Relaxed structures: BaCdPCl

In BaCdPCl, a fraction x of the Cl atoms was replaced by Br. Every composition used one cell of 16 atoms with 4 of these sites, and the atoms and the lattice relaxed.

BaCdPCl (R3m), relaxed in rev-vdW-DF2 (Quantum ESPRESSO):
{"group": "R3m", "cell": {"a": 4.431, "c": 20.653}, "sites": [["Ba", "3a", 0, 0, 0.0047], ["Cd", "3a", 0, 0, 0.5451], ["Cl", "3a", 0, 0, 0.7514], ["P", "3a", 0, 0, 0.2408]]}

Ba2Cd2P2BrCl (Pm), relaxed in rev-vdW-DF2 (Quantum ESPRESSO):
{"group": "Pm", "cell": {"a": 7.476, "b": 4.438, "c": 7.652, "beta": 108.52}, "sites": [["Ba", "1a", 0.9881, 0, 0.9947], ["Ba", "1b", 0.0024, 0.5, 0.506], ["Br", "1a", 0.7266, 0, 0.2568], ["Cd", "1a", 0.3622, 0, 0.4447], ["Cd", "1b", 0.3651, 0.5, 0.951], ["Cl", "1b", 0.7539, 0.5, 0.7549], ["P", "1a", 0.2818, 0, 0.7567], ["P", "1b", 0.2673, 0.5, 0.2511]]}

BaCdPBr (R3m), relaxed in rev-vdW-DF2 (Quantum ESPRESSO):
{"group": "R3m", "cell": {"a": 4.428, "c": 21.648}, "sites": [["Ba", "3a", 0, 0, 0.999], ["Br", "3a", 0, 0, 0.756], ["Cd", "3a", 0, 0, 0.5451], ["P", "3a", 0, 0, 0.242]]}
